Relaxed structures: GdYSi4

Shear strain was applied to GdYSi4 between [001] and [100]. The strain is the decrease of the right angle between them, in hundredths of a radian. Only the atoms relaxed in the strained cells.

GdYSi4 (I-4m2), +1.12% shear strain between [001] and [100], spin-polarized, relaxed in PBEsol (VASP):
{"group": "Cm", "cell": {"a": 14.905, "b": 3.952, "c": 3.953, "beta": 104.73}, "sites": [["Gd", "2a", 0.125, 0.5, 0.3754], ["Si", "2a", 0.0424, 0, 0.7911], ["Si", "2a", 0.2076, 0, 0.9577], ["Si", "2a", 0.2932, 0.5, 0.0432], ["Si", "2a", 0.4568, 0.5, 0.2082], ["Y", "2a", 0.375, 0, 0.6245]]}

GdYSi4 (I-4m2), +2.25% shear strain between [001] and [100], spin-polarized, relaxed in PBEsol (VASP):
{"group": "Cm", "cell": {"a": 14.863, "b": 3.952, "c": 3.953, "beta": 104.13}, "sites": [["Gd", "2a", 0.125, 0.5, 0.3759], ["Si", "2a", 0.0424, 0, 0.7898], ["Si", "2a", 0.2076, 0, 0.9577], ["Si", "2a", 0.2932, 0.5, 0.0432], ["Si", "2a", 0.4568, 0.5, 0.2095], ["Y", "2a", 0.375, 0, 0.624]]}

GdYSi4 (I-4m2), +3.38% shear strain between [001] and [100], spin-polarized, relaxed in PBEsol (VASP):
{"group": "Cm", "cell": {"a": 14.821, "b": 3.952, "c": 3.953, "beta": 103.52}, "sites": [["Gd", "2a", 0.1251, 0.5, 0.3763], ["Si", "2a", 0.0424, 0, 0.7885], ["Si", "2a", 0.2076, 0, 0.9578], ["Si", "2a", 0.2932, 0.5, 0.0431], ["Si", "2a", 0.4569, 0.5, 0.2109], ["Y", "2a", 0.3749, 0, 0.6234]]}
